Relaxed structures: Zr2MnRh

Films of Zr2MnRh with (110) faces were cut to different thicknesses. Each has the bulk's composition, and bare surfaces. The in-plane lattice was held at the bulk's, and all atoms relaxed.

The (110) surface of Zr2MnRh (P4/mmm), 4.5 Å film, relaxed in PBEsol (doubtful: a missing or small moment may come from starting with too little spin, or none):
8
Lattice="6.3972 0 0 0 4.514 0 0 0 15.2572" pbc="T T F"
Zr 1.649 2.257 6.358
Zr 4.748 2.257 6.358
Rh 3.199 0 6.749
Mn 0 0 7.195
Mn 0 2.257 8.062
Rh 3.199 2.257 8.508
Zr 1.649 0 8.9
Zr 4.748 0 8.9

The (110) surface of Zr2MnRh (P4/mmm), 4.5 Å film, relaxed in r2SCAN (doubtful: a missing or small moment may come from starting with too little spin, or none):
8
Lattice="6.4469 0 0 0 4.5605 0 0 0 15.2572" pbc="T T F"
Zr 1.668 2.28 6.349
Zr 4.779 2.28 6.349
Rh 3.223 0 6.745
Mn 0 0 7.217
Mn 0 2.28 8.04
Rh 3.223 2.28 8.512
Zr 1.668 0 8.909
Zr 4.779 0 8.909

The (110) surface of Zr2MnRh (P4/mmm), 6.8 Å film, spin-polarized, relaxed in PBEsol:
12
Lattice="6.3972 0 0 0 4.514 0 0 0 17.5145" pbc="T T F"
Zr 1.553 2.257 6.433
Zr 4.844 2.257 6.433
Rh 3.199 0 6.648
Mn 0 0 6.656
Zr 1.574 0 8.757
Zr 4.824 0 8.757
Mn 0 2.257 8.757
Rh 3.199 2.257 8.757
Mn 0 0 10.858
Rh 3.199 0 10.867
Zr 1.553 2.257 11.081
Zr 4.844 2.257 11.081

The (110) surface of Zr2MnRh (P4/mmm), 6.8 Å film, spin-polarized, relaxed in r2SCAN (doubtful):
12
Lattice="6.4469 0 0 0 4.5605 0 0 0 17.5145" pbc="T T F"
Zr 1.638 2.28 6.317
Zr 4.809 2.28 6.317
Mn 0 0 6.62
Rh 3.223 0 6.608
Zr 1.667 0 8.757
Zr 4.78 0 8.757
Mn 0 2.28 8.757
Rh 3.223 2.28 8.757
Mn 0 0 10.894
Rh 3.223 0 10.906
Zr 1.638 2.28 11.198
Zr 4.809 2.28 11.198

The (110) surface of Zr2MnRh (P4/mmm), 9.0 Å film, spin-polarized, relaxed in PBEsol:
16
Lattice="6.3972 0 0 0 4.514 0 0 0 19.7717" pbc="T T F"
Zr 1.558 2.257 6.424
Zr 4.84 2.257 6.424
Mn 0 0 6.682
Rh 3.199 0 6.668
Mn 0 2.257 8.637
Rh 3.199 2.257 8.715
Zr 1.558 0 8.77
Zr 4.839 0 8.77
Zr 1.558 2.257 11.002
Zr 4.839 2.257 11.002
Mn 0 0 11.134
Rh 3.199 0 11.056
Mn 0 2.257 13.09
Rh 3.199 2.257 13.104
Zr 1.558 0 13.348
Zr 4.84 0 13.348

The (110) surface of Zr2MnRh (P4/mmm), 9.0 Å film, spin-polarized, relaxed in r2SCAN (doubtful):
16
Lattice="6.4469 0 0 0 4.5605 0 0 0 19.7717" pbc="T T F"
Zr 1.666 2.28 6.192
Zr 4.781 2.28 6.192
Mn 0 0 6.574
Rh 3.223 0 6.63
Mn 0 2.28 8.29
Zr 1.597 0 8.738
Zr 4.85 0 8.738
Rh 3.223 2.28 8.669
Zr 1.597 2.28 11.034
Zr 4.85 2.28 11.034
Rh 3.223 0 11.102
Mn 0 0 11.482
Rh 3.223 2.28 13.142
Mn 0 2.28 13.198
Zr 1.666 0 13.58
Zr 4.781 0 13.58

The (110) surface of Zr2MnRh (P4/mmm), 11.3 Å film, spin-polarized, relaxed in PBEsol:
20
Lattice="6.3972 0 0 0 4.514 0 0 0 22.029" pbc="T T F"
Zr 1.559 2.257 6.431
Zr 4.838 2.257 6.431
Mn 0 0 6.641
Rh 3.199 0 6.658
Mn 0 2.257 8.666
Rh 3.199 2.257 8.723
Zr 1.555 0 8.765
Zr 4.843 0 8.765
Mn 0 0 11.014
Rh 3.199 0 11.014
Zr 1.533 2.257 11.014
Zr 4.864 2.257 11.014
Zr 1.555 0 13.264
Zr 4.843 0 13.264
Rh 3.199 2.257 13.306
Mn 0 2.257 13.363
Mn 0 0 15.388
Rh 3.199 0 15.371
Zr 1.559 2.257 15.598
Zr 4.838 2.257 15.598

The (110) surface of Zr2MnRh (P4/mmm), 11.3 Å film, spin-polarized, relaxed in r2SCAN (doubtful):
20
Lattice="6.4469 0 0 0 4.5605 0 0 0 22.029" pbc="T T F"
Zr 1.642 2.28 6.19
Zr 4.805 2.28 6.19
Mn 0 0 6.546
Rh 3.223 0 6.568
Mn 0 2.28 8.384
Zr 1.62 0 8.698
Zr 4.827 0 8.698
Rh 3.223 2.28 8.654
Mn 0 0 11.014
Rh 3.223 0 11.014
Zr 1.57 2.28 11.014
Zr 4.877 2.28 11.014
Zr 1.62 0 13.331
Zr 4.827 0 13.331
Rh 3.223 2.28 13.375
Mn 0 2.28 13.645
Mn 0 0 15.483
Rh 3.223 0 15.461
Zr 1.642 2.28 15.839
Zr 4.805 2.28 15.839
